Relaxed structures: TiAl7

One point defect at a time was put into TiAl7: Al vacancy (site 2 of 4); Al vacancy (site 4 of 4); Ti interstitial. The perfect cell has 32 atoms. Its lattice was held, and the atoms relaxed.

A neutral Al vacancy (site 2 of 4) in TiAl7 (C2/m), 32-atom cell, relaxed in PBEsol:
{"group": "C2/m", "cell": {"a": 9.973, "b": 5.736, "c": 18.48, "beta": 100.26}, "sites": [["Al", "2b", 0, 0.5, 0], ["Al", "4e", 0.25, 0.25, 0], ["Al", "4i", 0.1205, 0, 0.8771], ["Al", "4i", 0.124, 0.5, 0.8737], ["Al", "4i", 0.1251, 0.5, 0.3757], ["Al", "4i", 0.1254, 0, 0.3764], ["Al", "4i", 0.2495, 0.5, 0.2469], ["Al", "4i", 0.2497, 0.5, 0.7505], ["Al", "8j", 0.0004, 0.2501, 0.2496], ["Al", "8j", 0.1227, 0.2435, 0.1231], ["Al", "8j", 0.1247, 0.2504, 0.6243], ["Ti", "2c", 0, 0, 0.5], ["Ti", "2d", 0, 0.5, 0.5], ["Ti", "4f", 0.25, 0.25, 0.5]]}

A neutral Al vacancy (site 2 of 4) in TiAl7 (C2/m), 32-atom cell, relaxed in r2SCAN:
{"group": "C2/m", "cell": {"a": 9.953, "b": 5.716, "c": 18.467, "beta": 100.29}, "sites": [["Al", "2b", 0, 0.5, 0], ["Al", "4e", 0.25, 0.25, 0], ["Al", "4i", 0.1211, 0, 0.877], ["Al", "4i", 0.1242, 0.5, 0.8743], ["Al", "4i", 0.1245, 0.5, 0.3746], ["Al", "4i", 0.1249, 0, 0.3751], ["Al", "4i", 0.2493, 0.5, 0.2465], ["Al", "4i", 0.2499, 0.5, 0.7512], ["Al", "8j", 0, 0.2503, 0.2488], ["Al", "8j", 0.1229, 0.2442, 0.1232], ["Al", "8j", 0.1252, 0.2505, 0.6254], ["Ti", "2c", 0, 0, 0.5], ["Ti", "2d", 0, 0.5, 0.5], ["Ti", "4f", 0.25, 0.25, 0.5]]}

A neutral Al vacancy (site 4 of 4) in TiAl7 (C2/m), 32-atom cell, relaxed in PBEsol:
31
Lattice="-2.8681 -4.9677 0 -5.7523 0.0093 0.0043 -2.8652 1.6542 -18.1815" pbc="T T T"
Al -8.614 -1.65 -15.897
Al -5.739 -1.654 -15.887
Al -7.179 0.833 -15.886
Al -4.305 0.829 -15.887
Al -10.046 -2.473 -13.617
Al -7.179 -2.479 -13.619
Al -8.617 0.002 -13.617
Al -5.74 0.002 -13.613
Al -5.732 -3.314 -11.36
Al -8.61 -3.307 -11.301
Al -7.178 -0.825 -11.301
Al -4.298 -0.83 -11.306
Ti -7.113 -4.106 -9.093
Ti -4.354 -4.109 -9.091
Ti -5.737 -1.723 -9.093
Ti -2.868 -1.656 -9.028
Al -7.204 -2.464 -6.811
Al -4.291 -2.468 -6.81
Al -2.876 -0.018 -6.81
Al -8.624 -3.34 -4.58
Al -5.748 -3.305 -4.589
Al -7.156 -0.797 -4.58
Al -4.349 -0.801 -4.584
Al -7.177 -4.128 -2.292
Al -4.315 -4.132 -2.294
Al -5.75 -1.656 -2.292
Al -2.873 -1.653 -2.337
Al -4.3 -2.474 -0.014
Al -1.445 -2.478 -0.016
Al -5.753 0.01 -0.006
Al -2.875 -0.006 -0.014

A neutral Al vacancy (site 4 of 4) in TiAl7 (C2/m), 32-atom cell, relaxed in r2SCAN:
31
Lattice="-2.8581 -4.9504 0 -5.7386 0.0129 0.0026 -2.8649 1.6541 -18.1682" pbc="T T T"
Al -8.597 -1.637 -15.894
Al -5.728 -1.642 -15.884
Al -7.167 0.837 -15.884
Al -4.3 0.832 -15.884
Al -10.026 -2.458 -13.627
Al -7.163 -2.465 -13.628
Al -8.601 0.011 -13.627
Al -5.73 0.008 -13.622
Al -5.718 -3.299 -11.373
Al -8.589 -3.289 -11.32
Al -7.162 -0.818 -11.32
Al -4.287 -0.825 -11.324
Ti -7.103 -4.092 -9.092
Ti -4.337 -4.097 -9.09
Ti -5.724 -1.704 -9.092
Ti -2.862 -1.648 -9.021
Al -7.188 -2.45 -6.788
Al -4.283 -2.457 -6.787
Al -2.872 -0.013 -6.787
Al -8.604 -3.316 -4.553
Al -5.735 -3.289 -4.571
Al -7.147 -0.792 -4.553
Al -4.334 -0.798 -4.555
Al -7.158 -4.109 -2.28
Al -4.305 -4.115 -2.281
Al -5.737 -1.648 -2.28
Al -2.867 -1.645 -2.316
Al -4.289 -2.463 -0.011
Al -1.44 -2.469 -0.011
Al -5.739 0.013 -0.006
Al -2.869 -0.004 -0.011

A neutral Ti interstitial in TiAl7 (C2/m), 32-atom cell, relaxed in PBEsol (doubtful: the result may have an error that comes from the set-up or the analysis):
33
Lattice="-2.8681 -4.9677 0 -5.7523 0.0093 0.0043 -2.8652 1.6542 -18.1815" pbc="T T T"
Al -6.942 -0.907 -18.128
Al -5.564 1.497 -18.131
Al -4.522 -0.699 -17.364
Al -7.167 0.826 -15.844
Al -8.552 -1.686 -15.729
Al -5.833 -1.76 -15.606
Al -4.261 0.966 -15.606
Al -10.015 -2.521 -13.555
Al -8.562 -0.001 -13.556
Al -5.727 -0.005 -13.559
Al -7.183 -2.476 -13.456
Al -4.257 -0.854 -11.353
Al -8.588 -3.339 -11.332
Al -5.685 -3.341 -11.341
Al -7.138 -0.827 -11.332
Ti -8.565 -1.678 -9.17
Ti -5.7 -1.681 -9.172
Ti -7.128 0.804 -9.182
Ti -4.262 0.81 -9.172
Al -4.251 -2.551 -7.02
Al -7.136 -2.503 -6.966
Al -5.699 -0.021 -6.977
Al -2.784 -0.01 -7.02
Al -4.145 -0.917 -4.941
Al -5.645 -3.365 -4.784
Al -8.607 -3.346 -4.722
Al -7.142 -0.809 -4.723
Al -7.116 -4.397 -2.83
Al -5.485 -1.574 -2.833
Al -2.696 -1.756 -2.406
Ti -4.248 -4.171 -2.287
Al -6.293 -2.986 -1.069
Al -5.56 -0.111 -0.137
